Crystal record: SiBiTe3 (P21/m)

SiBiTe3 was built from GeBiTe3 (P21/m) by replacing Ge by Si.

VASP relaxed the cell in r2SCAN+rVV10, with PBE PAW potentials (Si, Te, Bi_d), a 500 eV cutoff, Gaussian smearing of 0.1 eV. That geometry also served for the hybrid HSE06 (VASP). A copy was also relaxed with rev-vdW-DF2 (VASP).

Computing times, on virtual CPUs of a shared Intel Xeon server
Method | k-points | One run
r2SCAN+rVV10 (VASP) | 4×7×3 | 5 min on 2 CPUs
rev-vdW-DF2 (VASP) | 4×7×3 | 2.4 min on 2 CPUs
TASK (VASP) | 4×7×3 | 6 min on 1 CPU
HSE06 (VASP) | 4×8×4 | 22 min on 16 CPUs
One run is the wall time to compute the 10-atom cell from scratch, at fixed geometry with those k-points, plus any analysis of its bands, orbitals and charges, which differs between methods. HSE06 (VASP) takes its exact exchange from every second k-point along each axis.

HSE06 tends to make a metal's bands too wide and its moments too large, so a GGA is often nearer to measurement. The density of states is a broadened average over interpolated bands, and can be 20% or more from the value at the Fermi level itself.

The crystal is monoclinic (P21/m). Its primitive cell in extended XYZ format, in Å:
10
Lattice="7.2859 0 -0.4005 0 3.9926 0 -1.6187 0 10.8084" pbc="T T T"
Si 0.982 2.994 8.26
Si 4.685 0.998 2.148
Te 6.005 2.994 6.593
Te -0.337 0.998 3.815
Te 3.488 2.994 3.496
Te 2.179 0.998 6.911
Te 5.292 2.994 0.035
Te 0.375 0.998 10.373
Bi 0.783 2.994 1.762
Bi 4.884 0.998 8.645

Property | Method and value
Formation energy (eV/atom) | r2SCAN+rVV10 gives −0.040, rev-vdW-DF2 gives −0.031
Volume per atom (Å³) | r2SCAN+rVV10 gives 31.18, rev-vdW-DF2 gives 30.73
Density of states at E_F (states/eV per atom) | r2SCAN+rVV10 gives 0.32, HSE06 gives 0.20, rev-vdW-DF2 gives 0.42

It has no band gap in r2SCAN+rVV10. It has none in HSE06 either. With 6×9×4 k-points in place of 4×7×3, r2SCAN+rVV10 gives a density of states at E_F of 0.24 states/eV per atom.

A sample of this composition has been made, with a cell that fits R-3 (Luo et al., 2022).